Relaxed structures: La2Ni2Au

Superlattices of La2Ni2Au and Y2Ni2Au were built with (010) interfaces. Each has n planes of La and then n of Y, and n was varied. Indices refer to the conventional cell of the ordered crystal (Cmmm). Each stands free: its atoms and lattice relaxed, so the two kinds of layer share one in-plane lattice. The two pure crystals are given unstrained, in the same structure.

La2Ni2Au (Cmmm), relaxed in PBEsol (VASP):
{"group": "Cmmm", "cell": {"a": 3.92, "b": 13.751, "c": 3.816}, "sites": [["Au", "2c", 0, 0.5, 0.5], ["La", "4i", 0, 0.1304, 0], ["Ni", "4j", 0, 0.3035, 0.5]]}

LaYNi2Au (Amm2), 1 + 1 superlattice, relaxed in PBEsol (VASP):
{"group": "Amm2", "cell": {"a": 3.727, "b": 3.829, "c": 13.696}, "sites": [["Au", "2b", 0.5, 0, 0.504], ["La", "2a", 0, 0, 0.8708], ["Ni", "2b", 0.5, 0, 0.2995], ["Ni", "2b", 0.5, 0, 0.6948], ["Y", "2a", 0, 0, 0.1308]]}

LaYNi2Au (Pmma), 2 + 2 superlattice, relaxed in PBEsol (VASP):
{"group": "Pmma", "cell": {"a": 3.821, "b": 3.724, "c": 13.716}, "sites": [["Au", "2f", 0.25, 0.5, 0.7409], ["La", "2e", 0.25, 0, 0.1241], ["Ni", "2f", 0.25, 0.5, 0.5494], ["Ni", "2f", 0.25, 0.5, 0.9429], ["Y", "2e", 0.25, 0, 0.3842]]}

LaYNi2Au (Amm2), 3 + 3 superlattice, relaxed in r2SCAN (VASP):
{"group": "Amm2", "cell": {"a": 3.756, "b": 3.875, "c": 41.663}, "sites": [["Au", "2b", 0.5, 0, 0.1651], ["Au", "2b", 0.5, 0, 0.5048], ["Au", "2b", 0.5, 0, 0.8318], ["La", "2a", 0, 0, 0.2872], ["La", "2a", 0, 0, 0.3767], ["La", "2a", 0, 0, 0.9595], ["Ni", "2b", 0.5, 0, 0.1007], ["Ni", "2b", 0.5, 0, 0.2295], ["Ni", "2b", 0.5, 0, 0.4361], ["Ni", "2b", 0.5, 0, 0.5684], ["Ni", "2b", 0.5, 0, 0.7634], ["Ni", "2b", 0.5, 0, 0.8997], ["Y", "2a", 0, 0, 0.0466], ["Y", "2a", 0, 0, 0.6232], ["Y", "2a", 0, 0, 0.7073]]}

LaYNi2Au (Amm2), 3 + 3 superlattice, relaxed in PBEsol (VASP):
{"group": "Amm2", "cell": {"a": 3.714, "b": 3.837, "c": 41.099}, "sites": [["Au", "2b", 0.5, 0, 0.1653], ["Au", "2b", 0.5, 0, 0.5041], ["Au", "2b", 0.5, 0, 0.8319], ["La", "2a", 0, 0, 0.2876], ["La", "2a", 0, 0, 0.3766], ["La", "2a", 0, 0, 0.9592], ["Ni", "2b", 0.5, 0, 0.1009], ["Ni", "2b", 0.5, 0, 0.2297], ["Ni", "2b", 0.5, 0, 0.4364], ["Ni", "2b", 0.5, 0, 0.5678], ["Ni", "2b", 0.5, 0, 0.7647], ["Ni", "2b", 0.5, 0, 0.8989], ["Y", "2a", 0, 0, 0.0461], ["Y", "2a", 0, 0, 0.6232], ["Y", "2a", 0, 0, 0.7076]]}

Y2Ni2Au (Cmmm), relaxed in PBEsol (VASP):
{"group": "Cmmm", "cell": {"a": 3.775, "b": 13.471, "c": 3.635}, "sites": [["Au", "2c", 0, 0.5, 0.5], ["Ni", "4j", 0, 0.302, 0.5], ["Y", "4i", 0, 0.1299, 0]]}
